Relaxed structures: Co5Pd3

The amount of Cu in Co5Pd3 was varied, by putting it in place of one Co atom (site 3 of 5) in cells of 32 and 8 atoms. In each cell the atoms and the lattice relaxed.

Co5Pd3 (R3m), spin-polarized, relaxed in PBEsol:
{"group": "R3m", "cell": {"a": 2.601, "c": 49.982}, "sites": [["Co", "3a", 0, 0, 0.2493], ["Co", "3a", 0, 0, 0.3732], ["Co", "3a", 0, 0, 0.5054], ["Co", "3a", 0, 0, 0.6205], ["Co", "3a", 0, 0, 0.8766], ["Pd", "3a", 0, 0, 0.1293], ["Pd", "3a", 0, 0, 0.7485], ["Pd", "3a", 0, 0, 0.9971]]}

Cu substituting for Co (site 3 of 5) in Co5Pd3 (R3m), 5% Cu, spin-polarized, relaxed in PBEsol:
{"group": "R3m", "cell": {"a": 5.211, "c": 49.959}, "sites": [["Co", "3a", 0, 0, 0.1269], ["Co", "3a", 0, 0, 0.2508], ["Co", "3a", 0, 0, 0.8795], ["Co", "3a", 0, 0, 0.9945], ["Co", "9b", 0.001, 0.5005, 0.2504], ["Co", "9b", 0.0014, 0.5007, 0.8794], ["Co", "9b", 0.0099, 0.5049, 0.995], ["Co", "9b", 0.1667, 0.3334, 0.4601], ["Co", "9b", 0.1669, 0.3339, 0.9566], ["Cu", "3a", 0, 0, 0.6233], ["Pd", "3a", 0, 0, 0.3709], ["Pd", "3a", 0, 0, 0.5029], ["Pd", "3a", 0, 0, 0.7515], ["Pd", "9b", 0, 0.5, 0.5028], ["Pd", "9b", 0.0001, 0.5, 0.3706], ["Pd", "9b", 0.0002, 0.5001, 0.7516]]}

Cu substituting for Co (site 3 of 5) in Co5Pd3 (R3m), 20% Cu, spin-polarized, relaxed in PBEsol:
8
Lattice="-1.3049 2.2601 0 1.3049 2.2601 0 -1.3049 -0.7534 -16.7393" pbc="T T T"
Pd 0 1.507 -16.611
Co -1.305 0.753 -14.446
Co -1.305 2.26 -12.586
Cu 0 1.507 -10.558
Co -1.305 0.753 -8.56
Pd -1.305 2.26 -6.469
Pd 0 1.507 -4.096
Co 0 3.013 -2.001
